Relaxed structures from a DFT study of interstitial H in Bi2Te3 (R-3m)

They can include metastable forms and reference structures, such as a clean host or a free molecule. Learned potentials proposed many of the starting structures, and made any amorphous part.

A periodic cell (38 Bi, 1 H and 57 Te atoms, atomic moments summing to 0.7 μB), relaxed in r2SCAN+rVV10:
96
Lattice="-4.3949 10.1496 -10.4599 -15.3822 3.8061 0 -4.3949 12.687 10.4599" pbc="T T T"
Bi -17.597 12.68 -8.434
Bi -13.198 12.682 -8.438
Bi -8.8 12.684 -8.435
Te -4.393 7.609 -6.725
Te -15.382 11.416 -6.729
Te -10.984 11.422 -6.735
Te -6.59 11.425 -6.737
Te -17.579 15.218 -6.738
Te -13.189 15.223 -6.744
Te -8.791 15.225 -6.742
H -13.176 8.889 -5.255
Te -13.196 10.174 -3.754
Te -10.986 6.355 -3.727
Te -6.594 6.35 -3.734
Te -17.587 10.14 -3.739
Te -8.787 10.165 -3.728
Te -4.398 10.16 -3.739
Te -15.363 13.984 -3.716
Te -10.989 13.987 -3.707
Te -6.594 13.968 -3.727
Te -17.579 17.784 -3.722
Te -13.178 17.777 -3.723
Te -8.777 17.775 -3.717
Bi -13.169 5.085 -2.02
Bi -8.772 5.085 -2.026
Bi -4.382 5.087 -2.039
Bi -15.396 8.881 -2.033
Bi -10.964 8.889 -2.033
Bi -6.574 8.89 -2.038
Bi -17.564 12.713 -2.038
Bi -8.778 12.701 -2.025
Bi -13.165 12.788 -1.977
Bi -19.768 16.505 -2.033
Bi -15.372 16.524 -2.03
Bi -10.958 16.523 -2.018
Bi -6.57 16.494 -2.017
Bi -17.568 20.311 -2.015
Bi -13.177 20.301 -2.018
Bi -8.777 20.311 -2.02
Te -15.379 3.808 0.004
Te -10.986 3.807 0.001
Te -6.597 3.808 -0.002
Te -2.194 3.808 -0.01
Te -13.187 7.617 -0.01
Te -8.801 7.622 -0.015
Te -4.393 7.605 -0.017
Te -15.383 11.418 -0.013
Te -10.987 11.431 0.002
Te -6.595 11.417 -0.004
Te -17.582 15.195 -0.023
Te -8.791 15.227 0.008
Te -13.182 15.255 0.022
Te -19.778 19.023 0.006
Te -15.381 19.035 0.012
Te -10.987 19.037 0.015
Te -21.965 22.83 0.017
Te -17.578 22.834 0.014
Te -13.188 22.839 0.01
Bi -15.391 6.338 2.024
Bi -11.006 6.338 2.017
Bi -6.605 6.335 2.022
Bi -13.199 10.141 2.016
Bi -8.813 10.149 2.021
Bi -4.426 10.119 2.017
Bi -17.587 10.151 2.018
Bi -15.392 13.927 2.029
Bi -10.998 13.948 2.038
Bi -6.605 13.944 2.028
Bi -17.6 17.659 1.978
Bi -13.201 17.742 2.04
Bi -8.81 17.754 2.04
Bi -19.803 21.569 2.038
Bi -15.368 21.573 2.032
Bi -11 21.557 2.038
Te -15.383 8.877 3.718
Te -10.993 8.873 3.717
Te -6.605 8.87 3.72
Te -17.586 12.676 3.722
Te -13.188 12.668 3.724
Te -8.789 12.676 3.73
Te -19.774 16.46 3.707
Te -15.399 16.467 3.715
Te -10.985 16.488 3.743
Te -6.596 16.481 3.731
Te -13.178 20.309 3.739
Te -17.567 20.293 3.765
Te -15.381 11.429 6.744
Te -10.988 11.422 6.745
Te -6.587 11.421 6.745
Te -17.575 15.231 6.747
Te -13.185 15.232 6.741
Te -8.794 15.219 6.737
Te -19.776 19.03 6.734
Bi -15.365 13.964 8.444
Bi -10.98 13.963 8.438
Bi -6.581 13.965 8.434

A periodic cell (38 Bi, 1 H and 57 Te atoms, charge +1), relaxed in r2SCAN+rVV10:
96
Lattice="-4.3949 10.1496 -10.4599 -15.3822 3.8061 0 -4.3949 12.687 10.4599" pbc="T T T"
Bi -17.608 12.643 -8.458
Bi -13.184 12.695 -8.432
Bi -8.809 12.683 -8.431
Te -4.404 7.611 -6.702
Te -15.387 11.438 -6.706
Te -10.99 11.424 -6.704
Te -6.597 11.417 -6.707
Te -17.59 15.229 -6.743
Te -13.167 15.24 -6.711
Te -8.778 15.231 -6.706
H -18.825 14.504 -4.985
Te -11.011 6.326 -3.773
Te -6.634 6.321 -3.753
Te -17.572 10.151 -3.752
Te -13.211 10.16 -3.779
Te -15.356 13.973 -3.758
Te -10.972 13.961 -3.767
Te -6.576 13.964 -3.755
Te -17.56 17.785 -3.757
Te -13.172 17.773 -3.76
Te -8.788 17.769 -3.768
Te -8.824 10.127 -3.743
Te -4.394 10.153 -3.644
Bi -8.836 5.006 -2.07
Bi -4.409 5.086 -2.05
Bi -11.067 8.879 -2.07
Bi -6.599 16.496 -2.06
Bi -13.206 5.064 -2.046
Bi -15.389 8.867 -2.044
Bi -17.472 12.663 -1.989
Bi -13.154 12.702 -2.042
Bi -8.781 12.685 -2.038
Bi -15.361 16.514 -2.037
Bi -10.977 16.497 -2.044
Bi -19.741 16.602 -1.981
Bi -17.559 20.328 -2.042
Bi -13.176 20.303 -2.037
Bi -8.796 20.302 -2.044
Bi -6.834 8.741 -1.909
Te -10.993 3.812 0.008
Te -6.594 3.814 -0.002
Te -2.207 3.811 -0.005
Te -13.182 7.606 0.003
Te -8.822 7.593 -0.018
Te -4.393 7.626 -0.025
Te -15.355 11.411 -0.003
Te -10.976 11.414 -0.01
Te -6.579 11.41 -0.025
Te -17.563 15.233 -0.003
Te -13.176 15.227 -0.009
Te -8.785 15.226 -0.006
Te -15.378 19.04 -0.001
Te -10.986 19.031 0
Te -19.772 19.059 0.002
Te -21.976 22.836 0.003
Te -17.582 22.846 0.003
Te -13.187 22.843 0
Bi -6.553 6.346 2.045
Bi -15.437 6.359 2.004
Bi -13.163 10.137 2.049
Bi -17.58 10.163 2.026
Bi -8.763 10.185 2.047
Bi -4.373 10.162 2.031
Bi -15.369 13.963 2.041
Bi -10.989 13.954 2.024
Bi -6.584 13.956 2.026
Bi -8.797 17.746 2.037
Bi -17.571 17.769 2.041
Bi -13.184 17.767 2.036
Bi -15.388 21.573 2.036
Bi -10.999 21.559 2.036
Bi -11.004 6.328 2.073
Bi -19.775 21.593 2.067
Te -15.385 8.886 3.741
Te -6.574 8.895 3.747
Te -10.963 8.887 3.752
Te -17.568 12.694 3.751
Te -13.174 12.685 3.75
Te -8.781 12.697 3.753
Te -19.771 16.5 3.75
Te -15.379 16.496 3.756
Te -10.987 16.488 3.754
Te -6.595 16.488 3.753
Te -17.577 20.305 3.761
Te -13.19 20.301 3.755
Te -15.378 11.422 6.699
Te -10.973 11.429 6.701
Te -6.592 11.418 6.695
Te -17.584 15.22 6.7
Te -13.192 15.192 6.688
Te -8.793 15.228 6.698
Te -19.785 19.024 6.693
Bi -15.395 13.943 8.422
Bi -10.979 13.959 8.427
Bi -6.603 13.953 8.41
Te -4.403 12.687 10.457

A periodic cell (38 Bi and 57 Te atoms), relaxed in r2SCAN+rVV10:
95
Lattice="-4.3949 10.1496 -10.4599 -15.3822 3.8061 0 -4.3949 12.687 10.4599" pbc="T T T"
Bi -17.586 12.683 -8.418
Bi -13.192 12.683 -8.418
Bi -8.795 12.683 -8.417
Te -4.399 7.612 -6.7
Te -15.387 11.418 -6.698
Te -10.991 11.419 -6.701
Te -6.596 11.418 -6.698
Te -17.582 15.224 -6.701
Te -13.19 15.224 -6.701
Te -8.793 15.223 -6.698
Te -10.981 6.345 -3.761
Te -6.588 6.343 -3.76
Te -13.179 10.149 -3.762
Te -8.785 10.15 -3.758
Te -4.39 10.149 -3.758
Te -17.574 10.15 -3.762
Te -15.378 13.956 -3.761
Te -10.981 13.957 -3.761
Te -6.587 13.957 -3.759
Te -17.575 17.763 -3.76
Te -13.18 17.762 -3.76
Te -8.786 17.762 -3.761
Bi -13.178 5.078 -2.043
Bi -8.783 5.078 -2.042
Bi -4.388 5.078 -2.042
Bi -15.375 8.884 -2.043
Bi -10.98 8.884 -2.041
Bi -6.585 8.884 -2.04
Bi -17.571 12.69 -2.042
Bi -13.177 12.69 -2.044
Bi -8.782 12.691 -2.042
Bi -19.77 16.496 -2.041
Bi -15.375 16.497 -2.043
Bi -10.981 16.497 -2.042
Bi -6.587 16.498 -2.043
Bi -17.574 20.303 -2.042
Bi -13.178 20.302 -2.041
Bi -8.784 20.303 -2.043
Te 0 0 0
Te -10.987 3.806 0.001
Te -6.592 3.806 0.001
Te -2.197 3.806 0
Te -13.186 7.611 0
Te -8.788 7.612 0.001
Te -4.392 7.61 0
Te -15.38 11.417 -0.001
Te -10.986 11.419 0.001
Te -6.594 11.419 0.001
Te -17.578 15.224 0
Te -13.186 15.224 -0.001
Te -8.792 15.225 0.001
Te -19.779 19.032 0
Te -15.383 19.031 -0.001
Te -10.986 19.031 0
Te -21.975 22.836 0
Te -17.58 22.837 -0.001
Te -13.185 22.837 -0.001
Bi -15.388 6.34 2.043
Bi -10.993 6.341 2.041
Bi -6.598 6.339 2.042
Bi -17.585 10.145 2.043
Bi -13.191 10.146 2.042
Bi -8.797 10.146 2.043
Bi -4.402 10.146 2.041
Bi -15.39 13.951 2.042
Bi -10.995 13.952 2.044
Bi -6.601 13.953 2.041
Bi -17.587 17.759 2.041
Bi -13.192 17.759 2.041
Bi -8.797 17.758 2.043
Bi -19.785 21.565 2.042
Bi -15.389 21.565 2.042
Bi -10.994 21.565 2.043
Te -15.386 8.88 3.761
Te -10.992 8.881 3.76
Te -6.597 8.88 3.76
Te -17.586 12.686 3.76
Te -13.191 12.686 3.761
Te -8.794 12.687 3.761
Te -19.782 16.494 3.758
Te -15.387 16.493 3.758
Te -10.993 16.493 3.761
Te -6.598 16.493 3.762
Te -17.584 20.3 3.76
Te -13.191 20.298 3.761
Te -15.378 11.419 6.698
Te -10.982 11.419 6.701
Te -6.59 11.419 6.701
Te -17.576 15.225 6.698
Te -13.181 15.224 6.701
Te -8.785 15.225 6.698
Te -19.773 19.031 6.7
Bi -15.377 13.959 8.417
Bi -10.98 13.96 8.418
Bi -6.586 13.96 8.418

A periodic cell (38 Bi, 1 H and 57 Te atoms, charge -1), relaxed in r2SCAN+rVV10:
96
Lattice="-4.3949 10.1496 -10.4599 -15.3822 3.8061 0 -4.3949 12.687 10.4599" pbc="T T T"
Bi -17.58 12.681 -8.43
Bi -13.195 12.687 -8.426
Bi -8.801 12.672 -8.407
Te -4.378 7.623 -6.681
Te -15.385 11.432 -6.691
Te -10.999 11.427 -6.685
Te -6.587 11.432 -6.682
Te -17.581 15.222 -6.694
Te -13.195 15.211 -6.685
Te -8.808 15.186 -6.698
Te -6.587 6.351 -3.758
Te -10.979 6.41 -3.714
Te -17.562 10.172 -3.725
Te -13.195 10.177 -3.708
Te -8.792 10.164 -3.748
Te -4.374 10.163 -3.72
Te -6.562 13.945 -3.737
Te -15.386 13.961 -3.714
Te -11.014 13.969 -3.707
Te -17.564 17.742 -3.72
Te -13.18 17.731 -3.7
Te -8.874 17.707 -3.679
Bi -13.205 5.088 -2.054
Bi -8.764 12.712 -2.051
Bi -6.605 16.48 -2.063
Bi -8.785 5.082 -2.031
Bi -4.384 5.075 -2.048
Bi -10.984 8.912 -1.998
Bi -6.587 8.893 -2.039
Bi -17.566 12.703 -1.979
Bi -13.193 12.703 -1.974
Bi -15.374 16.483 -1.98
Bi -17.575 20.292 -2.035
Bi -13.147 20.287 -2.005
Bi -8.78 20.271 -2.047
Bi -15.382 8.974 -1.933
Bi -11.069 16.437 -1.888
Bi -19.699 16.459 -1.927
Te -15.365 3.815 -0.009
Te -10.979 3.796 -0.006
Te -6.591 3.8 0.002
Te -2.208 3.769 -0.009
Te -13.178 7.593 0.004
Te -8.785 7.611 0.013
Te -4.415 7.596 0.001
Te -10.982 11.446 0.022
Te -6.614 11.426 0.005
Te -8.747 15.233 0.026
Te -15.372 19.047 0.015
Te -10.935 19.046 0.033
Te -19.777 19.061 0.001
Te -21.97 22.843 0.004
Te -17.568 22.839 0.003
Te -13.167 22.828 0.005
Te -15.394 11.448 0.06
Te -17.558 15.207 0.063
Te -13.246 15.195 0.105
Bi -15.381 6.342 2.048
Bi -10.984 6.325 2.045
Bi -17.603 10.114 2.016
Bi -13.167 10.132 2.017
Bi -4.42 10.138 2.017
Bi -10.956 13.96 2.025
Bi -17.584 17.798 2.023
Bi -13.164 17.792 2.024
Bi -19.78 21.585 2.048
Bi -15.372 21.587 2.046
Bi -6.601 6.331 2.06
Bi -8.798 10.142 2.061
Bi -6.562 13.949 2.067
Bi -8.779 17.759 2.067
Bi -10.97 21.587 2.055
Bi -15.385 13.954 3.077
Te -10.984 8.842 3.76
Te -15.385 8.888 3.755
Te -6.623 8.874 3.762
Te -8.748 12.692 3.764
Te -19.746 16.475 3.766
Te -10.984 16.499 3.774
Te -6.571 16.493 3.785
Te -17.593 20.336 3.757
Te -13.152 20.342 3.759
Te -17.925 12.473 3.868
Te -12.843 12.493 3.879
Te -15.37 16.895 3.874
H -15.395 13.959 4.917
Te -15.369 11.412 6.698
Te -10.927 11.383 6.748
Te -6.579 11.394 6.696
Te -17.567 15.22 6.699
Te -13.166 15.223 6.712
Te -8.777 15.221 6.693
Te -19.765 19.066 6.716
Bi -15.379 13.954 8.418
Bi -10.962 13.952 8.433
Bi -6.555 13.958 8.391

A periodic cell (20 Bi, 1 H and 30 Te atoms, charge +1), relaxed in r2SCAN+rVV10:
51
Lattice="-10.9873 3.8061 0 -2.1975 6.3435 -10.4599 -2.1975 -8.8809 -10.4599" pbc="T T T"
Bi -13.176 -0.029 -18.857
Bi -8.801 -0.024 -18.86
Te -11.004 -1.328 -17.11
Te -6.606 -1.293 -17.062
Te -13.194 2.476 -17.115
Te -8.807 2.463 -17.099
H -4.398 -3.809 -15.457
Te -13.151 -2.515 -14.25
Te -4.357 -2.51 -14.26
Te -8.768 -2.505 -14.241
Te -10.951 1.294 -14.25
Te -6.551 1.331 -14.22
Te -13.169 5.136 -14.23
Bi -10.968 -3.792 -12.482
Bi -6.606 -3.83 -12.503
Bi -13.133 -0.058 -12.518
Bi -8.766 0.02 -12.497
Bi -10.982 3.819 -12.507
Bi -6.626 3.868 -12.532
Bi -13.146 7.675 -12.532
Bi -4.385 0.275 -12.317
Te -4.412 2.559 -10.47
Te -10.996 6.32 -10.452
Te -8.78 -5.084 -10.44
Te -4.385 -5.088 -10.449
Te -10.979 -1.28 -10.443
Te -6.571 -1.269 -10.443
Te -13.17 2.517 -10.428
Te -8.788 2.527 -10.447
Te -6.587 6.327 -10.438
Te -2.201 6.326 -10.439
Bi -2.179 -6.355 -8.399
Bi -8.773 -2.566 -8.371
Bi -4.404 -2.59 -8.378
Bi -2.188 1.108 -8.438
Bi -10.977 1.232 -8.374
Bi -6.617 1.219 -8.37
Bi -8.793 5.046 -8.4
Bi -4.403 5.136 -8.302
Te -2.218 3.7 -6.691
Te -2.212 -3.873 -6.633
Te -8.816 -0.066 -6.61
Te -4.42 -0.079 -6.641
Te -11.007 3.739 -6.642
Te -6.612 3.754 -6.641
Te -6.594 -1.219 -3.819
Te -2.174 -1.213 -3.804
Te -8.748 2.593 -3.791
Te -4.382 2.555 -3.784
Bi -6.596 1.27 -2.039
Bi -2.198 1.273 -2.03

A periodic cell (38 Bi, 1 H and 57 Te atoms, charge +1), relaxed in r2SCAN+rVV10:
96
Lattice="-4.3949 10.1496 -10.4599 -15.3822 3.8061 0 -4.3949 12.687 10.4599" pbc="T T T"
Te -19.779 13.967 -10.448
Bi -17.592 12.718 -8.438
Bi -13.167 12.712 -8.415
Bi -8.793 12.695 -8.413
Te -4.401 7.59 -6.743
Te -10.988 11.426 -6.695
Te -6.591 11.428 -6.688
Te -15.388 11.463 -6.665
Te -17.591 15.23 -6.686
Te -13.184 15.232 -6.685
Te -8.785 15.23 -6.69
H -4.392 9 -5.017
Te -10.987 6.345 -3.755
Te -6.596 6.329 -3.752
Te -13.185 10.149 -3.754
Te -8.791 10.138 -3.751
Te -10.981 13.961 -3.758
Te -13.188 17.772 -3.755
Te -8.813 17.796 -3.772
Te -17.571 10.136 -3.748
Te -4.394 10.143 -3.679
Te -15.375 13.959 -3.741
Te -6.588 14.001 -3.737
Te -17.581 17.811 -3.734
Bi -8.785 12.669 -2.056
Bi -6.628 16.564 -2.07
Bi -17.54 20.371 -2.058
Bi -13.185 5.083 -2.034
Bi -8.8 5.072 -2.04
Bi -4.386 5.077 -2.03
Bi -6.646 8.823 -1.988
Bi -15.367 8.871 -2.027
Bi -11.002 8.882 -2.034
Bi -17.512 12.64 -1.99
Bi -13.167 12.695 -2.037
Bi -15.384 16.513 -2.029
Bi -10.998 16.504 -2.041
Bi -13.177 20.31 -2.033
Bi -8.792 20.328 -2.034
Bi -19.773 16.767 -1.887
Te -10.989 3.815 0.013
Te -6.594 3.811 0.017
Te -2.197 3.812 0.012
Te -13.181 7.614 0.012
Te -8.801 7.605 0.014
Te -4.393 7.607 0.009
Te -15.368 11.417 0.008
Te -10.98 11.419 0.001
Te -6.586 11.417 -0.008
Te -17.588 15.229 -0.008
Te -13.185 15.232 -0.003
Te -8.786 15.228 0.005
Te -15.389 19.044 -0.001
Te -10.988 19.038 0.002
Te -19.779 19.079 -0.016
Te -21.971 22.848 0.009
Te -13.189 22.846 0.007
Te -17.59 22.852 0.013
Bi -4.392 10.146 2.042
Bi -8.784 10.157 2.04
Bi -11.005 13.949 2.034
Bi -15.388 13.965 2.042
Bi -8.797 17.679 1.98
Bi -13.185 17.776 2.032
Bi -15.389 21.58 2.041
Bi -11.013 21.587 2.037
Bi -10.998 6.337 2.066
Bi -15.393 6.357 2.051
Bi -6.586 6.352 2.056
Bi -13.17 10.141 2.061
Bi -17.576 10.15 2.054
Bi -6.597 13.934 2.06
Bi -17.566 17.76 2.057
Bi -19.782 21.662 2.127
Te -10.993 16.488 3.745
Te -15.379 8.89 3.772
Te -10.982 8.884 3.771
Te -6.594 8.891 3.763
Te -17.576 12.695 3.762
Te -13.19 12.693 3.76
Te -8.791 12.691 3.761
Te -19.773 16.49 3.763
Te -15.382 16.503 3.761
Te -6.601 16.484 3.756
Te -17.583 20.304 3.766
Te -13.194 20.306 3.76
Te -6.593 11.432 6.707
Te -15.381 11.45 6.696
Te -10.964 11.451 6.693
Te -17.581 15.238 6.706
Te -13.183 15.231 6.702
Te -8.791 15.232 6.708
Te -19.777 19.033 6.705
Bi -15.385 13.973 8.423
Bi -10.988 13.981 8.432
Bi -6.597 13.971 8.422

A periodic cell (20 Bi, 1 H and 30 Te atoms, charge +1), relaxed in r2SCAN+rVV10:
51
Lattice="-10.9873 3.8061 0 -2.1975 6.3435 -10.4599 -2.1975 -8.8809 -10.4599" pbc="T T T"
Bi -13.184 -0.013 -18.919
Bi -8.769 0.041 -18.884
Te -10.979 -1.317 -17.21
Te -13.223 2.487 -17.152
Te -6.618 -1.303 -17.14
Te -13.106 -2.452 -14.341
Te -8.776 -2.487 -14.3
Te -4.383 -2.489 -14.294
Te -10.98 1.319 -14.308
Te -6.604 1.298 -14.282
Te -13.196 5.119 -14.288
Bi -10.971 -3.793 -12.553
Bi -8.816 0.013 -12.551
Bi -6.594 -3.775 -12.548
Bi -4.413 0.01 -12.53
Bi -13.182 0.059 -12.55
Bi -11.027 3.829 -12.545
Bi -6.69 3.775 -12.52
Bi -13.197 7.619 -12.523
Te -8.796 -5.069 -10.494
Te -4.396 -5.069 -10.511
Te -11.007 -1.258 -10.465
Te -6.62 -1.271 -10.488
Te -2.227 -1.271 -10.482
Te -8.863 2.535 -10.452
Te -4.413 2.53 -10.467
Te -11.004 6.336 -10.489
Te -6.502 6.385 -10.542
Bi -8.557 5.208 -8.687
Bi -2.22 -6.392 -8.442
Bi -8.817 -2.555 -8.433
Bi -4.438 -2.55 -8.445
Bi -11.08 1.143 -8.411
Bi -6.647 1.256 -8.439
Bi -2.3 1.256 -8.424
Bi -4.35 5.058 -8.418
H -10.044 4.292 -7.299
Te -2.285 -3.894 -6.675
Te -6.631 -3.832 -6.673
Te -8.84 -0.048 -6.674
Te -4.483 -0.041 -6.678
Te -6.622 3.799 -6.736
Te -2.211 3.762 -6.678
Te -11.373 3.572 -6.438
Te -4.385 2.598 -3.858
Te -2.272 -1.27 -3.764
Te -6.606 -1.234 -3.819
Te -8.787 2.59 -3.833
Bi -2.122 1.366 -2.179
Bi -6.602 1.308 -2.102
Te -10.994 3.818 -0.053

A periodic cell (20 Bi, 1 H and 30 Te atoms, atomic moments summing to 0.7 μB), relaxed in r2SCAN+rVV10:
51
Lattice="-10.9873 3.8061 0 -2.1975 6.3435 -10.4599 -2.1975 -8.8809 -10.4599" pbc="T T T"
Bi -13.163 0.008 -18.89
Bi -8.755 0.017 -18.883
Te -13.162 2.529 -17.157
Te -10.977 -1.272 -17.141
Te -6.577 -1.271 -17.136
Te -13.121 -2.438 -14.276
Te -8.748 -2.439 -14.281
Te -4.338 -2.438 -14.297
Te -10.93 1.359 -14.294
Te -6.539 1.361 -14.287
Te -13.134 5.165 -14.289
Bi -13.152 0.075 -12.55
Bi -13.144 7.677 -12.567
Bi -10.948 -3.662 -12.482
Bi -6.557 -3.73 -12.548
Bi -8.746 0.079 -12.545
Bi -4.371 0.06 -12.536
Bi -10.944 3.874 -12.539
Bi -6.56 3.882 -12.537
Te -13.145 -5.013 -10.48
Te -8.753 -5.041 -10.494
Te -4.362 -5.027 -10.486
Te -10.956 -1.214 -10.482
Te -6.563 -1.232 -10.492
Te -13.14 2.578 -10.47
Te -8.76 2.58 -10.479
Te -4.36 2.586 -10.489
Te -10.951 6.393 -10.5
Te -6.569 6.396 -10.501
Bi -8.765 -2.601 -8.492
Bi -2.165 -6.324 -8.433
Bi -4.369 -2.518 -8.429
Bi -10.964 1.283 -8.408
Bi -6.563 1.296 -8.415
Bi -2.168 1.287 -8.438
Bi -8.768 5.099 -8.44
Bi -4.357 5.111 -8.433
Te -6.591 -3.814 -6.695
Te -2.197 -3.802 -6.666
Te -4.379 -0.001 -6.68
Te -10.974 3.815 -6.675
Te -6.579 3.809 -6.692
Te -2.184 3.805 -6.686
Te -8.776 -0.003 -6.612
H -8.743 1.323 -5.281
Te -8.732 2.647 -3.894
Te -6.542 -1.187 -3.841
Te -2.146 -1.175 -3.836
Te -4.338 2.628 -3.849
Bi -2.161 1.341 -2.088
Bi -6.557 1.352 -2.1

A periodic cell (Bi2Te3), relaxed in HSE06:
{"group": "P-1", "cell": {"a": 7.612, "b": 10.763, "c": 11.628, "alpha": 98.88, "beta": 109.11, "gamma": 96.77}, "sites": [["Bi", "2i", 0.0784, 0.804, 0.5606], ["Bi", "2i", 0.1215, 0.196, 0.8395], ["Bi", "2i", 0.2785, 0.804, 0.9606], ["Bi", "2i", 0.3215, 0.196, 0.2394], ["Bi", "2i", 0.4785, 0.804, 0.3606], ["Te", "1a", 0, 0, 0], ["Te", "2i", 0.0362, 0.3609, 0.274], ["Te", "2i", 0.1639, 0.6391, 0.126], ["Te", "2i", 0.2, 0, 0.4], ["Te", "2i", 0.2362, 0.3609, 0.674], ["Te", "2i", 0.3639, 0.6391, 0.526], ["Te", "2i", 0.4, 0, 0.8], ["Te", "2i", 0.4362, 0.3609, 0.074]]}

A periodic cell (20 Bi, 1 H and 30 Te atoms, charge +1), relaxed in HSE06:
51
Lattice="-10.9873 3.8061 0 -2.1975 6.3435 -10.4599 -2.1975 -8.8809 -10.4599" pbc="T T T"
Bi -8.798 -0.046 -18.858
Bi -13.243 -0.146 -18.847
Te -13.178 2.459 -17.203
Te -11.012 -1.353 -17.136
Te -6.625 -1.334 -17.134
H -3.308 -1.93 -15.664
Te -13.178 -2.512 -14.233
Te -8.798 -2.539 -14.217
Te -4.394 -2.512 -14.166
Te -10.947 1.285 -14.231
Te -6.562 1.302 -14.23
Te -13.131 5.115 -14.246
Te -8.764 5.088 -14.237
Bi -11.028 -3.813 -12.518
Bi -13.138 -0.027 -12.484
Bi -8.775 -0.008 -12.509
Bi -4.332 0.096 -12.511
Bi -10.966 3.783 -12.517
Bi -6.582 3.81 -12.507
Bi -13.174 7.635 -12.517
Bi -6.752 -3.919 -12.431
Te -8.812 -5.09 -10.451
Te -4.394 -5.099 -10.45
Te -10.983 -1.297 -10.458
Te -6.566 -1.306 -10.458
Te -13.172 2.522 -10.452
Te -8.779 2.507 -10.459
Te -4.385 2.519 -10.457
Te -2.203 6.308 -10.453
Te -10.99 6.312 -10.448
Te -6.596 6.322 -10.448
Bi -8.641 -2.485 -8.468
Bi -2.233 -6.374 -8.43
Bi -4.352 -2.587 -8.387
Bi -10.974 1.232 -8.408
Bi -6.567 1.248 -8.398
Bi -2.2 1.191 -8.393
Bi -8.794 5.018 -8.398
Bi -4.411 5.047 -8.383
Te -6.584 -3.859 -6.69
Te -2.197 -3.885 -6.679
Te -8.776 -0.053 -6.686
Te -4.406 -0.07 -6.668
Te -11.006 3.729 -6.67
Te -6.612 3.74 -6.668
Te -2.243 3.718 -6.659
Te -2.172 -1.244 -3.774
Te -4.402 2.536 -3.758
Te -8.771 2.552 -3.779
Bi -6.612 1.232 -2.05
Bi -2.203 1.252 -2.035

A periodic cell (20 Bi, 1 H and 30 Te atoms, net moment 1 μB), relaxed in HSE06:
51
Lattice="-10.9873 3.8061 0 -2.1975 6.3435 -10.4599 -2.1975 -8.8809 -10.4599" pbc="T T T"
Bi -13.156 0.017 -18.904
Bi -8.766 0.025 -18.904
Te -10.975 -1.263 -17.17
Te -6.576 -1.26 -17.178
Te -13.174 2.539 -17.178
H -8.746 -3.754 -15.744
Te -13.136 -2.446 -14.269
Te -8.733 -2.426 -14.316
Te -4.332 -2.45 -14.28
Te -13.13 5.171 -14.268
Te -10.923 1.37 -14.247
Te -6.549 1.369 -14.248
Bi -10.952 -3.742 -12.563
Bi -6.555 -3.716 -12.554
Bi -13.148 0.073 -12.543
Bi -4.361 0.075 -12.542
Bi -8.75 0.156 -12.472
Bi -10.956 3.88 -12.543
Bi -6.55 3.887 -12.539
Bi -13.162 7.671 -12.53
Te -13.15 -5.028 -10.488
Te -8.753 -5.027 -10.5
Te -4.374 -5.022 -10.503
Te -10.949 -1.207 -10.479
Te -6.559 -1.23 -10.496
Te -13.151 2.584 -10.486
Te -8.757 2.587 -10.481
Te -4.366 2.571 -10.494
Te -10.94 6.384 -10.469
Te -6.563 6.388 -10.478
Bi -6.568 1.194 -8.503
Bi -2.158 -6.308 -8.44
Bi -8.768 -2.53 -8.437
Bi -4.36 -2.52 -8.43
Bi -10.954 1.286 -8.439
Bi -2.171 1.287 -8.434
Bi -8.767 5.085 -8.416
Bi -4.361 5.106 -8.417
Te -6.582 -3.805 -6.712
Te -2.184 -3.808 -6.706
Te -8.766 -0.01 -6.73
Te -4.393 -0.01 -6.728
Te -10.985 3.811 -6.697
Te -2.182 3.807 -6.707
Te -6.577 3.805 -6.643
Te -6.538 -1.18 -3.803
Te -2.141 -1.178 -3.795
Te -8.741 2.625 -3.798
Te -4.343 2.623 -3.806
Bi -6.55 1.338 -2.073
Bi -2.166 1.345 -2.07

A periodic cell (20 Bi, 1 H and 30 Te atoms, charge -1), relaxed in HSE06:
51
Lattice="-10.9873 3.8061 0 -2.1975 6.3435 -10.4599 -2.1975 -8.8809 -10.4599" pbc="T T T"
Bi -13.226 -0.006 -18.941
Bi -8.829 -0.013 -18.934
Te -11.026 -1.261 -17.231
Te -6.684 -1.341 -17.22
Te -13.265 2.498 -17.233
Te -8.826 -2.475 -14.272
Te -4.396 -2.483 -14.273
Te -13.193 -2.426 -14.256
Te -10.997 1.318 -14.258
Te -13.172 5.069 -14.26
Te -6.647 1.27 -14.184
Te -8.768 5.077 -14.218
Bi -6.625 -3.787 -12.6
Bi -13.191 7.639 -12.622
Bi -11.034 -3.68 -12.481
Bi -13.206 0.04 -12.512
Bi -8.828 0.019 -12.53
Bi -4.365 -0.016 -12.487
Bi -11.003 3.796 -12.504
Bi -6.68 3.767 -12.449
Te -4.44 -5.076 -10.552
Te -8.827 -5.079 -10.544
Te -11.07 -1.252 -10.473
Te -6.638 -1.286 -10.53
Te -2.21 -1.259 -10.482
Te -8.828 2.533 -10.453
Te -4.405 2.533 -10.511
Te -11.002 6.359 -10.527
Te -6.605 6.378 -10.543
Bi -2.276 -6.42 -8.542
Bi -8.833 -2.58 -8.508
Bi -4.438 -2.59 -8.509
Bi -6.591 1.223 -8.474
Bi -2.215 1.278 -8.485
Bi -4.462 5.047 -8.47
Bi -8.819 5.095 -8.507
Bi -11.02 1.272 -7.472
Te -6.661 -3.851 -6.788
Te -4.397 -0.07 -6.762
Te -6.659 3.746 -6.759
Te -2.263 3.79 -6.762
Te -2.542 -4.084 -6.702
Te -8.539 -0.244 -6.632
Te -11.008 4.187 -6.616
H -11.124 1.299 -5.653
Te -4.411 2.58 -3.865
Te -2.219 -1.261 -3.819
Te -8.803 2.615 -3.833
Bi -2.236 1.252 -2.158
Bi -6.639 1.294 -2.146
Te -0.047 -0.043 -0.099
